Ba4Rh2Au2CN (I4/mmm)

This crystal was modelled from Sr2RhAuN (P4/mmm) by replacing 50% of the N by C in an ordered pattern, then replacing Sr by Ba.

We optimised the atoms and lattice with plane-wave r2SCAN in our DFT code, keeping the symmetry. For comparison we relaxed it with PBEsol (our DFT code) and the machine-learned potential MACE-MPA-0.

Computing times, on virtual CPUs of a shared AMD EPYC server
Method | k-points | One run
r2SCAN (our DFT code) | 6×6×6 | 92 s on 1 CPU
PBEsol (our DFT code) | 6×6×6 | 61 s on 1 CPU
OFR2 (VASP) | 6×6×6 | not given
r2SCAN+SOC (our DFT code) | 6×6×6 | 3.1 min on 6 CPUs
MACE-MPA-0 | n/a | under 1 s on 1 CPU
One run is the wall time to compute the 10-atom cell from scratch, at fixed geometry with those k-points, plus any analysis of its bands, orbitals and charges, which differs between methods.

The formation energy's elemental references include diamond-cubic C. The density of states is a broadened average over interpolated bands, and can be 20% or more from the value at the Fermi level itself.

The crystal is tetragonal, I4/mmm (No. 139), with a = 8.138 Å, c = 7.698 Å. Its sites are C 2b (0, 0, 1/2); N 2a (0, 0, 0); Ba 8h (0.246, 0.246, 0); Rh 4e (0, 0, 0.258); Au 4d (0, 1/2, 1/4).

At 0 K, PBEsol finds no imaginary vibration at the zone centre, though MACE-MPA-0 finds a vibration that is very soft or unstable.

Property | r2SCAN | PBEsol | MACE-MPA-0
Formation energy (eV/atom) | −0.574 | −0.454 | −0.406
Volume per atom (Å³) | 25.49 | 24.44 | 26.61
Bulk modulus (GPa) | 62 | 65 | n/a
Density of states at E_F (states/eV per atom) | 0.32 | 0.33 | n/a
Shear modulus (GPa) | 27 | 28 | n/a
Debye temperature from elasticity (K) | 212 | 214 | n/a
Highest phonon at Γ (cm⁻¹) | n/a | 832 | 648

It has no band gap in r2SCAN, and the states at the Fermi level are mainly Ba d and Ba s.